Relaxed structures: IrSi

In IrSi, every Si atom was replaced by Ga, Ge or Sn. Each began in the structure of IrSi, and the atoms and the lattice relaxed within its symmetry.

IrSi (P21/c), relaxed in HSE12s:
{"group": "P2_1/c", "cell": {"a": 4.632, "b": 4.509, "c": 5.662, "beta": 114.14}, "sites": [["Ir", "4e", 0.2063, 0.6375, 0.8673], ["Si", "4e", 0.285, 0.1407, 0.0435]]}

IrGa (P21/c), relaxed in r2SCAN:
{"group": "P2_1/c", "cell": {"a": 4.822, "b": 4.83, "c": 5.533, "beta": 118.09}, "sites": [["Ga", "4e", 0.3177, 0.1547, 0.0873], ["Ir", "4e", 0.1834, 0.6544, 0.8958]]}

IrGa (P21/c), relaxed in PBEsol:
{"group": "P2_1/c", "cell": {"a": 4.82, "b": 4.819, "c": 5.493, "beta": 118.1}, "sites": [["Ga", "4e", 0.3211, 0.1546, 0.0893], ["Ir", "4e", 0.1803, 0.6545, 0.8956]]}

IrGa (P21/c), relaxed in HSE06:
{"group": "P2_1/c", "cell": {"a": 4.834, "b": 4.813, "c": 5.51, "beta": 118.07}, "sites": [["Ga", "4e", 0.3193, 0.156, 0.0885], ["Ir", "4e", 0.1814, 0.6539, 0.8942]]}

IrGa (P21/c), relaxed in HSE12s:
{"group": "P2_1/c", "cell": {"a": 4.822, "b": 4.798, "c": 5.506, "beta": 118.12}, "sites": [["Ga", "4e", 0.3185, 0.1562, 0.0886], ["Ir", "4e", 0.1823, 0.654, 0.8944]]}

IrGe (P21/c), relaxed in PBEsol:
{"group": "P2_1/c", "cell": {"a": 4.77, "b": 4.657, "c": 5.853, "beta": 114.12}, "sites": [["Ge", "4e", 0.2838, 0.1482, 0.0501], ["Ir", "4e", 0.2029, 0.6396, 0.8708]]}

IrGe (P21/c), relaxed in HSE06:
{"group": "P2_1/c", "cell": {"a": 4.825, "b": 4.638, "c": 5.834, "beta": 114.31}, "sites": [["Ge", "4e", 0.285, 0.1454, 0.0456], ["Ir", "4e", 0.2057, 0.6366, 0.8669]]}

IrGe (P21/c), relaxed in HSE12s:
{"group": "P2_1/c", "cell": {"a": 4.831, "b": 4.624, "c": 5.817, "beta": 114.5}, "sites": [["Ge", "4e", 0.2855, 0.1441, 0.0438], ["Ir", "4e", 0.2066, 0.6352, 0.8654]]}

IrSn (P21/c), relaxed in r2SCAN:
{"group": "P2_1/c", "cell": {"a": 5.092, "b": 5.041, "c": 6.219, "beta": 117.02}, "sites": [["Ir", "4e", 0.2005, 0.6488, 0.8848], ["Sn", "4e", 0.2873, 0.1568, 0.0695]]}

IrSn (P21/c), relaxed in HSE06:
{"group": "P2_1/c", "cell": {"a": 5.08, "b": 5.043, "c": 6.131, "beta": 117.46}, "sites": [["Ir", "4e", 0.2002, 0.6497, 0.8901], ["Sn", "4e", 0.2916, 0.156, 0.0749]]}

IrSn (P21/c), relaxed in HSE12s:
{"group": "P2_1/c", "cell": {"a": 5.07, "b": 5.031, "c": 6.116, "beta": 117.58}, "sites": [["Ir", "4e", 0.2005, 0.6494, 0.8898], ["Sn", "4e", 0.2917, 0.1558, 0.0749]]}

IrGe (P21/c), held on the lattice of IrSi, relaxed in r2SCAN:
{"group": "P2_1/c", "cell": {"a": 4.602, "b": 4.537, "c": 5.764, "beta": 113.52}, "sites": [["Ge", "4e", 0.2863, 0.1476, 0.0557], ["Ir", "4e", 0.1993, 0.6416, 0.8748]]}

IrGe (P21/c), held on the lattice of IrSi, relaxed in PBEsol:
{"group": "P2_1/c", "cell": {"a": 4.593, "b": 4.553, "c": 5.699, "beta": 114.03}, "sites": [["Ge", "4e", 0.29, 0.149, 0.0622], ["Ir", "4e", 0.1978, 0.6445, 0.8803]]}

IrGe (P21/c), held on the lattice of IrSi, relaxed in HSE06:
{"group": "P2_1/c", "cell": {"a": 4.629, "b": 4.527, "c": 5.681, "beta": 114.07}, "sites": [["Ge", "4e", 0.2901, 0.1483, 0.0604], ["Ir", "4e", 0.1997, 0.6432, 0.8785]]}

IrGe (P21/c), held on the lattice of IrSi, relaxed in HSE12s:
{"group": "P2_1/c", "cell": {"a": 4.632, "b": 4.51, "c": 5.663, "beta": 114.16}, "sites": [["Ge", "4e", 0.2903, 0.1477, 0.0594], ["Ir", "4e", 0.2003, 0.6422, 0.8776]]}
